Relaxed structures: InN

A uniaxial stress strained InN along [1-100]. Positive strain is tensile. The atoms and the rest of the lattice relaxed, so that the only stress is the imposed one.

InN (P63mc), relaxed in PBEsol+D3 (SIESTA):
{"group": "P6_3mc", "cell": {"a": 3.548, "c": 5.736}, "sites": [["In", "2b", "1/3", "2/3", 0.9982], ["N", "2b", "1/3", "2/3", 0.3768]]}

InN (P63mc), -1.5% uniaxial strain along [1-100], relaxed in r2SCAN (VASP):
{"group": "Cmc2_1", "cell": {"a": 3.573, "b": 6.058, "c": 5.748}, "sites": [["In", "4a", 0, 0.3323, 0.0013], ["N", "4a", 0, 0.3311, 0.6237]]}

InN (P63mc), -1.5% uniaxial strain along [1-100], relaxed in PBEsol (Quantum ESPRESSO):
{"group": "Cmc2_1", "cell": {"a": 3.553, "b": 6.024, "c": 5.722}, "sites": [["In", "4a", 0, 0.3323, 0.0011], ["N", "4a", 0, 0.3311, 0.6239]]}

InN (P63mc), -1.5% uniaxial strain along [1-100], relaxed in PBEsol+D3 (SIESTA):
{"group": "Cmc2_1", "cell": {"a": 3.571, "b": 6.053, "c": 5.756}, "sites": [["In", "4a", 0, 0.3327, 0.0009], ["N", "4a", 0, 0.3305, 0.6241]]}

InN (P63mc), +1.5% uniaxial strain along [1-100], relaxed in PBEsol+D3 (SIESTA):
{"group": "Cmc2_1", "cell": {"a": 3.526, "b": 6.238, "c": 5.714}, "sites": [["In", "4a", 0, 0.334, 0.5027], ["N", "4a", 0, 0.3358, 0.1223]]}

InN (P63mc), +3% uniaxial strain along [1-100], relaxed in r2SCAN (VASP):
{"group": "Cmc2_1", "cell": {"a": 3.512, "b": 6.335, "c": 5.684}, "sites": [["In", "4a", 0, 0.3352, 0.5041], ["N", "4a", 0, 0.3371, 0.1209]]}

InN (P63mc), +3% uniaxial strain along [1-100], relaxed in PBEsol (Quantum ESPRESSO):
{"group": "Cmc2_1", "cell": {"a": 3.492, "b": 6.299, "c": 5.658}, "sites": [["In", "4a", 0, 0.3352, 0.5039], ["N", "4a", 0, 0.3372, 0.1211]]}

InN (P63mc), +3% uniaxial strain along [1-100], relaxed in MS2 (VASP):
{"group": "Cmc2_1", "cell": {"a": 3.511, "b": 6.336, "c": 5.686}, "sites": [["In", "4a", 0, 0.3341, 0.5039], ["N", "4a", 0, 0.3381, 0.1211]]}

InN (P63mc), +3% uniaxial strain along [1-100], relaxed in PBEsol+D3 (SIESTA):
{"group": "Cmc2_1", "cell": {"a": 3.506, "b": 6.33, "c": 5.692}, "sites": [["In", "4a", 0, 0.3346, 0.5037], ["N", "4a", 0, 0.338, 0.1213]]}

InN (P63mc), +3% uniaxial strain along [1-100], other dimensions held, relaxed in r2SCAN (VASP):
{"group": "Cmc2_1", "cell": {"a": 3.551, "b": 6.335, "c": 5.728}, "sites": [["In", "4a", 0, 0.3346, 0.5037], ["N", "4a", 0, 0.3361, 0.1213]]}

InN (P63mc), +3% uniaxial strain along [1-100], other dimensions held, relaxed in PBEsol (Quantum ESPRESSO):
{"group": "Cmc2_1", "cell": {"a": 3.531, "b": 6.299, "c": 5.703}, "sites": [["In", "4a", 0, 0.3346, 0.5035], ["N", "4a", 0, 0.3361, 0.1215]]}

InN (P63mc), +3% uniaxial strain along [1-100], other dimensions held, relaxed in PBEsol+D3 (SIESTA):
{"group": "Cmc2_1", "cell": {"a": 3.548, "b": 6.33, "c": 5.736}, "sites": [["In", "4a", 0, 0.3342, 0.5034], ["N", "4a", 0, 0.3366, 0.1216]]}
